Crystal record: Rh3MnO6 (Cmmm)

The starting structure is that of MnPt3O6 (Cmmm), with Pt replaced by Rh.

Method
VASP relaxed the atoms and the lattice in PBE+U, with PBE PAW potentials (O, Mn_pv, Rh_pv), a 520 eV cutoff, Gaussian smearing of 0.05 eV, U = 3.9 eV on Mn d and 4×4×7 k-points along the computed cell's own vectors. r2SCAN was run once at that geometry, with no U, from the same starting spins. The spins are collinear and spin–orbit coupling is left out, so no moment has an orbital part. An atom's moment is the part within a sphere round it, so the atoms' moments needn't add up to the cell's. In a test, such moments on V to Ni lay typically 0.2 to 0.4 μB from measured ordered moments. In a test, a search of spin orders like the one below ended with antiparallel spins for three in four known antiferromagnets, and with parallel ones for seven in eight ferromagnets.

Computing times, on virtual CPUs of a shared server
Method | k-points | Work | Runs | Total CPU time
PBE+U (VASP) | 4×4×7 | 1 cell of 10 atoms, relaxed | 8 | 2.5 h
r2SCAN (VASP) | 4×4×7 | 1 cell of 10 atoms, fixed geometry | 1 | 11 min
A total includes any relaxation, mostly from another method's geometry, and further runs for band edges, spin states, other properties or references, whose cells and meshes can differ.

In a metal, r2SCAN tends to overstate moments. The PBE+U formation energy is against the pure elements, each relaxed by the same method but with no U on Mn. It includes the fitted corrections of Wang et al. (2021) that the Materials Project uses: −0.687 eV for each O and −1.668 eV for each Mn. In a test on known compounds, such values lay typically 0.05 eV per atom from measured enthalpies, and over 0.18 in one case of ten. It doesn't show whether the crystal is stable against other compounds.

Structure
The crystal is orthorhombic, Cmmm (No. 65), with a = 7.206 Å, b = 10.084 Å, c = 3.118 Å. These and the sites are of the conventional cell, and the computed one has 10 atoms.

Element | Site | Position | Spin moment in PBE+U (μB) | Spin moment in r2SCAN (μB)
O | 8p | 0.1890, 0.1344, 0 | 0.01 | 0.02
O | 4j | 0, 0.3539, 1/2 | −0.07 | −0.05
Mn | 2b | 0, 1/2, 0 | 4.49 | 4.29
Rh | 2a | 0, 0, 0 | 0.04 | 0.12
Rh | 4f | 1/4, 1/4, 1/2 | −0.05 | −0.05

Results
Property | Method and value
Net spin moment of the 10-atom cell | PBE+U gives 4.50 μB, r2SCAN gives 4.48 μB
Formation energy | PBE+U gives −1.372 eV/atom
Volume | PBE+U gives 11.33 Å³ per atom

In PBE+U the state given has parallel spins, and no gap or one of under 0.1 eV. Its spins started with sizes of 5 μB on Mn and 1 μB on Rh. The crystal was first relaxed from a start with parallel spins, and two other patterns of signs were then tried at that geometry. The first state is the one given. The nearest other had antiparallel spins that cancel, and lay 1 meV per atom of Mn above it. So small a difference leaves the true order open. The relaxation kept the symmetry of the atoms and their starting spins. Any distortions of under 0.02 Å were then averaged out.